Relaxed structures: BiSbO4

Biaxial strain was applied to BiSbO4 in the (001) plane. Positive strain is tensile. The atoms and the rest of the lattice relaxed, so that the only stress is the imposed one.

BiSbO4 (C2/c), relaxed in PBEsol (VASP):
{"group": "C2/c", "cell": {"a": 12.003, "b": 4.936, "c": 5.495, "beta": 105.76}, "sites": [["Bi", "4e", 0, 0.2555, 0.75], ["O", "8f", 0.0956, 0.4081, 0.4636], ["O", "8f", 0.1843, 0.0455, 0.1747], ["Sb", "4d", 0.25, 0.25, 0.5]]}

BiSbO4 (C2/c), -1% biaxial strain in the (001) plane, relaxed in PBEsol (VASP):
{"group": "C2/c", "cell": {"a": 11.88, "b": 4.887, "c": 5.543, "beta": 105.24}, "sites": [["Bi", "4e", 0, 0.252, 0.75], ["O", "8f", 0.095, 0.4092, 0.4632], ["O", "8f", 0.1838, 0.0431, 0.1785], ["Sb", "4d", 0.25, 0.25, 0.5]]}

BiSbO4 (C2/c), +1% biaxial strain in the (001) plane, relaxed in PBEsol (VASP):
{"group": "C2/c", "cell": {"a": 12.123, "b": 4.986, "c": 5.449, "beta": 106.27}, "sites": [["Bi", "4e", 0, 0.2589, 0.75], ["O", "8f", 0.096, 0.4065, 0.4638], ["O", "8f", 0.1849, 0.0481, 0.1706], ["Sb", "4d", 0.25, 0.25, 0.5]]}

BiSbO4 (C2/c), +2% biaxial strain in the (001) plane, relaxed in PBEsol (VASP):
{"group": "C2/c", "cell": {"a": 12.239, "b": 5.035, "c": 5.405, "beta": 106.81}, "sites": [["Bi", "4e", 0, 0.2623, 0.75], ["O", "8f", 0.0964, 0.4046, 0.4638], ["O", "8f", 0.1857, 0.0509, 0.1663], ["Sb", "4d", 0.25, 0.25, 0.5]]}

BiSbO4 (C2/c), +2% biaxial strain in the (001) plane, other dimensions held, relaxed in PBEsol (VASP):
{"group": "C2/c", "cell": {"a": 12.243, "b": 5.035, "c": 5.503, "beta": 106.06}, "sites": [["Bi", "4e", 0, 0.2657, 0.75], ["O", "8f", 0.0964, 0.4061, 0.463], ["O", "8f", 0.1859, 0.0393, 0.1795], ["Sb", "4d", 0.25, 0.25, 0.5]]}
